Relaxed structures: TiSi2

The amount of V in TiSi2 was varied, by putting it in place of one Ti atom in cells of 36, 24 and 12 atoms. In each cell the atoms and the lattice relaxed.

TiSi2 (Fddd), relaxed in PW91 (ABINIT):
{"group": "Fddd", "origin": 2, "cell": {"a": 4.817, "b": 8.293, "c": 8.562}, "sites": [["Si", "16f", 0.125, 0.2881, 0.125], ["Ti", "8b", 0.125, 0.125, 0.625]]}

V substituting for Ti in TiSi2 (Fddd), 8.33% V, relaxed in r2SCAN (VASP):
{"group": "C222", "cell": {"a": 8.5, "b": 14.301, "c": 8.205}, "sites": [["Si", "4i", 0, 0, 0.3377], ["Si", "4j", 0, 0.5, 0.1676], ["Si", "4k", 0.25, 0.25, 0.0863], ["Si", "4k", 0.25, 0.25, 0.412], ["Si", "8l", 0.0003, 0.3343, 0.3385], ["Si", "8l", 0.0007, 0.1669, 0.838], ["Si", "8l", 0.2465, 0.4175, 0.5872], ["Si", "8l", 0.2495, 0.0831, 0.9115], ["Ti", "2a", 0, 0, 0], ["Ti", "4g", 0, 0.3338, 0], ["Ti", "4h", 0, 0.1666, 0.5], ["Ti", "4k", 0.25, 0.25, 0.7483], ["Ti", "8l", 0.2497, 0.0834, 0.2494], ["V", "2c", 0, 0.5, 0.5]]}

V substituting for Ti in TiSi2 (Fddd), 8.33% V, relaxed in PBE (VASP):
{"group": "C222", "cell": {"a": 8.54, "b": 14.372, "c": 8.238}, "sites": [["Si", "4i", 0, 0, 0.3369], ["Si", "4j", 0, 0.5, 0.1677], ["Si", "4k", 0.25, 0.25, 0.0858], ["Si", "4k", 0.25, 0.25, 0.4127], ["Si", "8l", 0.0003, 0.3341, 0.3377], ["Si", "8l", 0.0007, 0.1669, 0.8373], ["Si", "8l", 0.2467, 0.4174, 0.5866], ["Si", "8l", 0.2495, 0.0831, 0.9123], ["Ti", "2a", 0, 0, 0], ["Ti", "4g", 0, 0.3338, 0], ["Ti", "4h", 0, 0.1665, 0.5], ["Ti", "4k", 0.25, 0.25, 0.7485], ["Ti", "8l", 0.2497, 0.0834, 0.2495], ["V", "2c", 0, 0.5, 0.5]]}

V substituting for Ti in TiSi2 (Fddd), 12.5% V, relaxed in r2SCAN (VASP):
{"group": "I222", "cell": {"a": 8.191, "b": 8.495, "c": 9.509}, "sites": [["Si", "4e", 0.1621, 0.5, 0.5], ["Si", "4f", 0.1672, 0.5, 0], ["Si", "8k", 0.087, 0.2464, 0.3764], ["Si", "8k", 0.0885, 0.25, 0.8749], ["Si", "8k", 0.1611, 0.0015, 0.7478], ["Ti", "2a", 0, 0, 0], ["Ti", "4j", 0, 0.5, 0.2503], ["Ti", "8k", 0.2483, 0.2487, 0.1252], ["V", "2c", 0, 0, 0.5]]}

V substituting for Ti in TiSi2 (Fddd), 12.5% V, relaxed in PBE (VASP):
{"group": "I222", "cell": {"a": 8.226, "b": 8.535, "c": 9.557}, "sites": [["Si", "4e", 0.1627, 0.5, 0.5], ["Si", "4f", 0.1673, 0.5, 0], ["Si", "8k", 0.0865, 0.2466, 0.3762], ["Si", "8k", 0.0878, 0.25, 0.875], ["Si", "8k", 0.1619, 0.0014, 0.7482], ["Ti", "2a", 0, 0, 0], ["Ti", "4j", 0, 0.5, 0.2504], ["Ti", "8k", 0.2484, 0.2488, 0.1251], ["V", "2c", 0, 0, 0.5]]}

V substituting for Ti in TiSi2 (Fddd), 25% V, relaxed in r2SCAN (VASP):
{"group": "C222", "cell": {"a": 8.145, "b": 8.463, "c": 4.73}, "sites": [["Si", "4e", 0.1605, 0, 0], ["Si", "4f", 0.1666, 0.5, 0.5], ["Si", "8l", 0.0878, 0.2467, 0.253], ["Ti", "2b", 0, 0.5, 0], ["Ti", "4k", 0.25, 0.25, 0.7506], ["V", "2d", 0, 0, 0.5]]}

V substituting for Ti in TiSi2 (Fddd), 25% V, relaxed in PBE (VASP):
{"group": "C222", "cell": {"a": 8.184, "b": 8.504, "c": 4.756}, "sites": [["Si", "4e", 0.1613, 0, 0], ["Si", "4f", 0.1668, 0.5, 0.5], ["Si", "8l", 0.0872, 0.2468, 0.2527], ["Ti", "2b", 0, 0.5, 0], ["Ti", "4k", 0.25, 0.25, 0.7505], ["V", "2d", 0, 0, 0.5]]}

V substituting for Ti in TiSi2 (Fddd), 25% V, relaxed in PW91 (ABINIT):
{"group": "C222", "cell": {"a": 8.214, "b": 8.506, "c": 4.765}, "sites": [["Si", "4e", 0.1612, 0, 0], ["Si", "4f", 0.1663, 0.5, 0.5], ["Si", "8l", 0.0875, 0.2468, 0.2526], ["Ti", "2b", 0, 0.5, 0], ["Ti", "4k", 0.25, 0.25, 0.7506], ["V", "2d", 0, 0, 0.5]]}
